Relaxed structures: InLiO

In strained InLiO, one In atom in 8 was replaced by Mg or Pb. All runs used one cell of 24 atoms, in which the atoms and the lattice normal to the strained plane relaxed.

Mg substituting for In in InLiO (Cmmm), under -0.8% of biaxial strain in the (110) plane (on the ordered crystal's own axes), 1 in 8, relaxed in LDA (VASP):
{"group": "Immm", "cell": {"a": 8.223, "b": 8.344, "c": 8.775}, "sites": [["In", "2a", 0, 0, 0], ["In", "2b", 0, 0.5, 0.5], ["In", "2c", 0, 0, 0.5], ["In", "8n", 0.2435, 0.2557, 0.5], ["Li", "8l", 0, 0.2527, 0.2431], ["Li", "8m", 0.2473, 0.5, 0.2436], ["Mg", "2d", 0, 0.5, 0], ["O", "4i", 0, 0, 0.2496], ["O", "4j", 0, 0.5, 0.2177], ["O", "8k", 0.25, 0.25, 0.25]]}

Pb substituting for In in InLiO (Cmmm), under -0.8% of biaxial strain in the (110) plane (on the ordered crystal's own axes), 1 in 8, relaxed in LDA (VASP):
{"group": "Immm", "cell": {"a": 8.223, "b": 8.486, "c": 8.775}, "sites": [["In", "2a", 0, 0, 0], ["In", "2b", 0, 0.5, 0.5], ["In", "2c", 0, 0, 0.5], ["In", "8n", 0.2463, 0.2535, 0.5], ["Li", "8l", 0, 0.2461, 0.2517], ["Li", "8m", 0.2482, 0, 0.2479], ["O", "4i", 0, 0, 0.2499], ["O", "4j", 0, 0.5, 0.2608], ["O", "8k", 0.25, 0.25, 0.25], ["Pb", "2d", 0, 0.5, 0]]}
